Crystal record: Ta7In (Fm-3m)

This crystal was built from Zr7In (Fm-3m) by replacing Zr by Ta.

We optimised the atoms and lattice with plane-wave r2SCAN in our DFT code, keeping the symmetry. We then ran the hybrid HSE06 (our DFT code) on the result. For comparison we relaxed it with PBEsol (our DFT code) and the machine-learned potential PET-MAD-S 1.6.

Computing times, on virtual CPUs of a shared AMD EPYC server
Method | k-points | One run
r2SCAN (our DFT code) | 7×7×7 | 34 s on 1 CPU
r2SCAN (VASP) | 7×7×7 | not given
PBEsol (our DFT code) | 7×7×7 | 12 s on 1 CPU
MS2 (VASP) | 7×7×7 | not given
MS-B86bl (VASP) | 7×7×7 | not given
HSE06 (our DFT code) | 6×6×6 | 36 s on 4 CPUs
PET-MAD-S 1.6 | n/a | under 1 s on 1 CPU
One run is the wall time to compute the 8-atom cell from scratch, at fixed geometry with those k-points, plus any analysis of its bands, orbitals and charges, which differs between methods.

A machine-learned potential finds that this structure, once disturbed, distorts and gains at least 98 meV per atom. HSE06 tends to make a metal's bands too wide and its moments too large, so a GGA is often nearer to measurement. The density of states is a broadened average over interpolated bands, and can be 20% or more from the value at the Fermi level itself. A review of the runs doubts the density of states, as the average over energy may be far from the value at the Fermi level itself, and can even change the other way.

The crystal is cubic (Fm-3m). Its primitive cell in extended XYZ format, in Å:
8
Lattice="0 4.2052 4.2052 4.2052 0 4.2052 4.2052 4.2052 0" pbc="T T T"
Ta 0 0 0
Ta 0 2.103 2.103
Ta 2.103 4.205 2.103
Ta 4.205 2.103 2.103
Ta 2.103 0 2.103
Ta 2.103 2.103 4.205
Ta 2.103 2.103 0
In 4.205 4.205 4.205

Formation energy (eV/atom): r2SCAN gives 0.160, PBEsol gives 0.185, PET-MAD-S 1.6 gives 0.137
Volume per atom (Å³): r2SCAN gives 18.59, PBEsol gives 18.19, PET-MAD-S 1.6 gives 18.63
Density of states at E_F (states/eV per atom): r2SCAN gives 1.10, HSE06 gives 0.84, PBEsol gives 1.16
Highest phonon at Γ (cm⁻¹): PBEsol gives 209, PET-MAD-S 1.6 gives 186

It has no band gap in r2SCAN, and the states at the Fermi level are mainly Ta d. It has none in HSE06 either.

At 0 K, PBEsol finds it unstable against strain. In r2SCAN it is unstable against its elements.